Relaxed structures: WRh2

Films of WRh2 with (010) faces were cut to different thicknesses. Each has the bulk's composition, and bare surfaces. Indices refer to the conventional cell of the ordered crystal (Pnma). On the hexagonal axes of the simpler crystal in which Rh and W aren't told apart, (010) is of the type {0001}. The in-plane lattice was held at the bulk's, and all atoms relaxed.

WRh2 (Pnma), relaxed in PBEsol (Quantum ESPRESSO):
{"group": "Pnma", "cell": {"a": 4.747, "b": 4.331, "c": 8.231}, "sites": [["Rh", "4c", 0.1587, 0.25, 0.1712], ["Rh", "4c", 0.1667, 0.25, 0.5075], ["W", "4c", 0.1703, 0.25, 0.8445]]}

The (010) surface of WRh2 (Pnma), 4.3 Å film, relaxed in r2SCAN (VASP):
12
Lattice="8.2746 0 0 0 4.7765 0 0 0 15.1659" pbc="T T F"
Rh 5.55 1.592 6.447
Rh 6.862 3.98 6.447
Rh 0.158 1.576 6.491
Rh 3.98 3.964 6.491
W 2.873 1.637 6.729
W 1.265 4.026 6.729
W 7.01 0.751 8.437
W 5.402 3.139 8.437
Rh 1.413 0.797 8.719
Rh 4.295 0.812 8.675
Rh 2.725 3.185 8.719
Rh 8.117 3.2 8.675

The (010) surface of WRh2 (Pnma), 4.3 Å film, relaxed in PBEsol (Quantum ESPRESSO):
12
Lattice="8.2314 0 0 0 4.7474 0 0 0 15.1659" pbc="T T F"
Rh 0.143 1.571 6.5
Rh 5.522 1.574 6.459
Rh 3.973 3.945 6.5
Rh 6.825 3.948 6.459
W 2.852 1.626 6.721
W 1.264 4 6.721
W 6.968 0.748 8.445
W 5.38 3.122 8.445
Rh 1.406 0.799 8.707
Rh 4.258 0.803 8.666
Rh 2.71 3.173 8.707
Rh 8.089 3.177 8.666

The (010) surface of WRh2 (Pnma), 6.5 Å film, relaxed in r2SCAN (VASP):
18
Lattice="8.2746 0 0 0 4.7765 0 0 0 17.3318" pbc="T T F"
Rh 0.139 1.558 6.452
Rh 3.998 3.946 6.452
W 2.888 1.589 6.612
Rh 5.579 1.652 6.559
W 1.249 3.977 6.612
Rh 6.833 4.04 6.559
Rh 1.396 0.781 8.666
Rh 4.201 0.786 8.666
W 7.001 0.795 8.666
Rh 2.741 3.17 8.666
W 5.411 3.184 8.666
Rh 8.211 3.174 8.666
W 2.888 1.589 10.72
W 1.249 3.977 10.72
Rh 5.579 1.652 10.773
Rh 6.833 4.04 10.773
Rh 0.139 1.558 10.88
Rh 3.998 3.946 10.88

The (010) surface of WRh2 (Pnma), 6.5 Å film, relaxed in PBEsol (Quantum ESPRESSO):
18
Lattice="8.2314 0 0 0 4.7474 0 0 0 17.3318" pbc="T T F"
Rh 0.121 1.558 6.479
Rh 3.995 3.932 6.479
W 2.862 1.579 6.612
Rh 5.546 1.629 6.568
W 1.254 3.953 6.612
Rh 6.801 4.003 6.568
Rh 1.39 0.78 8.666
Rh 4.174 0.785 8.666
W 6.955 0.79 8.666
Rh 2.726 3.153 8.666
W 5.392 3.164 8.666
Rh 8.173 3.159 8.666
W 2.862 1.579 10.719
W 1.254 3.953 10.719
Rh 5.546 1.629 10.764
Rh 6.801 4.003 10.764
Rh 0.121 1.558 10.853
Rh 3.995 3.932 10.853

The (010) surface of WRh2 (Pnma), 8.7 Å film, relaxed in r2SCAN (VASP):
24
Lattice="8.2746 0 0 0 4.7765 0 0 0 19.4977" pbc="T T F"
Rh 0.157 1.553 6.452
Rh 5.562 1.649 6.509
Rh 3.981 3.941 6.452
Rh 6.85 4.037 6.509
W 2.885 1.596 6.636
W 1.252 3.984 6.636
W 7.002 0.812 8.584
W 5.41 3.2 8.584
Rh 1.425 0.753 8.688
Rh 4.22 0.787 8.663
Rh 2.712 3.141 8.688
Rh 8.192 3.176 8.663
Rh 0.083 1.601 10.835
Rh 5.563 1.636 10.81
Rh 4.055 3.989 10.835
Rh 6.849 4.024 10.81
W 2.865 1.576 10.914
W 1.273 3.965 10.914
W 7.023 0.792 12.862
W 5.389 3.181 12.862
Rh 1.424 0.739 12.989
Rh 4.294 0.835 13.046
Rh 2.713 3.127 12.989
Rh 8.118 3.224 13.046

The (010) surface of WRh2 (Pnma), 8.7 Å film, relaxed in PBEsol (Quantum ESPRESSO):
24
Lattice="8.2314 0 0 0 4.7474 0 0 0 19.4977" pbc="T T F"
Rh 0.139 1.554 6.478
Rh 5.529 1.628 6.527
Rh 3.977 3.928 6.478
Rh 6.818 4.002 6.527
W 2.864 1.589 6.639
W 1.252 3.963 6.639
W 6.959 0.806 8.595
W 5.388 3.18 8.595
Rh 1.417 0.757 8.692
Rh 4.187 0.786 8.67
Rh 2.699 3.13 8.692
Rh 8.16 3.16 8.67
Rh 0.072 1.587 10.827
Rh 5.532 1.617 10.806
Rh 4.044 3.961 10.827
Rh 6.815 3.991 10.806
W 2.844 1.567 10.903
W 1.272 3.941 10.903
W 6.979 0.785 12.858
W 5.368 3.158 12.858
Rh 1.414 0.746 12.971
Rh 4.255 0.82 13.019
Rh 2.702 3.119 12.971
Rh 8.092 3.193 13.019
